Relaxed structures: MnNi2Al4

In MnNi2Al4, one Ni atom in 8 was replaced by Cu, Zn or Ag. All runs used one cell of 28 atoms, in which the atoms and the lattice relaxed.

Cu substituting for Ni in MnNi2Al4 (R-3m), 1 in 8, spin-polarized, relaxed in PBEsol:
{"group": "R3m", "cell": {"a": 8.086, "c": 19.571}, "sites": [["Al", "3a", 0, 0, 0.1272], ["Al", "3a", 0, 0, 0.3864], ["Al", "3a", 0, 0, 0.6196], ["Al", "3a", 0, 0, 0.8714], ["Al", "9b", 0.0064, 0.5032, 0.6195], ["Al", "9b", 0.1671, 0.3342, 0.714], ["Al", "9b", 0.1684, 0.3368, 0.4617], ["Al", "9b", 0.1703, 0.3407, 0.2038], ["Cu", "3a", 0, 0, 0.2549], ["Mn", "3a", 0, 0, 0], ["Mn", "9b", 0.0041, 0.5021, 0.9995], ["Ni", "3a", 0, 0, 0.7456], ["Ni", "9b", 0.0004, 0.5002, 0.7464], ["Ni", "9b", 0.001, 0.5005, 0.2533]]}

Zn substituting for Ni in MnNi2Al4 (R-3m), 1 in 8, spin-polarized, relaxed in PBEsol:
{"group": "R3m", "cell": {"a": 8.106, "c": 19.624}, "sites": [["Al", "3a", 0, 0, 0.1256], ["Al", "3a", 0, 0, 0.3924], ["Al", "3a", 0, 0, 0.6208], ["Al", "3a", 0, 0, 0.8717], ["Al", "9b", 0.015, 0.5075, 0.6215], ["Al", "9b", 0.1678, 0.3355, 0.7122], ["Al", "9b", 0.1704, 0.3408, 0.461], ["Al", "9b", 0.1744, 0.3488, 0.203], ["Mn", "3a", 0, 0, 0.0004], ["Mn", "9b", 0.0096, 0.5048, 0.9986], ["Ni", "3a", 0, 0, 0.7449], ["Ni", "9b", 0.0007, 0.5003, 0.747], ["Ni", "9b", 0.0019, 0.501, 0.2525], ["Zn", "3a", 0, 0, 0.2567]]}

Ag substituting for Ni in MnNi2Al4 (R-3m), 1 in 8, spin-polarized, relaxed in PBEsol:
{"group": "R3m", "cell": {"a": 8.139, "c": 19.681}, "sites": [["Ag", "3a", 0, 0, 0.2531], ["Al", "3a", 0, 0, 0.1235], ["Al", "3a", 0, 0, 0.3906], ["Al", "3a", 0, 0, 0.6198], ["Al", "3a", 0, 0, 0.872], ["Al", "9b", 0.0155, 0.5077, 0.6215], ["Al", "9b", 0.1687, 0.3373, 0.7132], ["Al", "9b", 0.1701, 0.3401, 0.4616], ["Al", "9b", 0.1755, 0.3509, 0.2028], ["Mn", "3a", 0, 0, 0.9999], ["Mn", "9b", 0.0016, 0.5008, 0], ["Ni", "3a", 0, 0, 0.745], ["Ni", "9b", 0.0024, 0.5012, 0.2531], ["Ni", "9b", 0.1672, 0.3344, 0.0798]]}
